InGa5P5As (P3m1)

The starting structure is that of GaP (F-43m), with 1/6 of the P replaced by As and 1/6 of the Ga replaced by In in one ordered arrangement.

The geometry is from PBE (our DFT code, 420 eV cutoff) under symmetry constraints. Values from the machine-learned potential SevenNet-0+D3(BJ) and r2SCAN (GPAW) follow a separate relaxation.

Computing times, on virtual CPUs of a shared Intel Xeon (Granite Rapids) server
Method | k-points | One run
PBE (our DFT code) | 8×8×1 | 84 s on 1 CPU
r2SCAN (GPAW) | 8×8×1 | not given
HSE06 (VASP) | 4×4×1 | not given
SevenNet-0+D3(BJ) | n/a | under 1 s on 1 CPU
One run is the wall time to compute the 12-atom cell from scratch, at fixed geometry with those k-points, plus any analysis of its bands, orbitals and charges, which differs between methods.

The formation energy's elemental references include orthorhombic P.

The crystal is trigonal (P3m1). Its primitive cell in extended XYZ format, in Å:
12
Lattice="3.9736 0 0 -1.9868 3.4413 0 0 0 19.5073" pbc="T T T"
P 0 0 2.539
P 0 2.294 5.69
P 1.987 1.147 8.843
P 0 2.294 15.322
P 1.987 1.147 18.892
Ga 0 0 0.152
Ga 0 2.294 3.305
Ga 1.987 1.147 6.456
Ga 0 0 9.607
Ga 0 2.294 12.952
As 0 0 12.087
In 1.987 1.147 16.321

In has 4 P at 2.50 to 2.57 Å.

At 0 K, PBE finds no imaginary vibration at the zone centre.

Property | PBE | SevenNet-0+D3(BJ) | r2SCAN
Formation energy (eV/atom) | −0.366 | −0.334 | −0.459
Bulk modulus (GPa) | 70 | 73 | n/a
Shear modulus (GPa) | 45 | 26 | n/a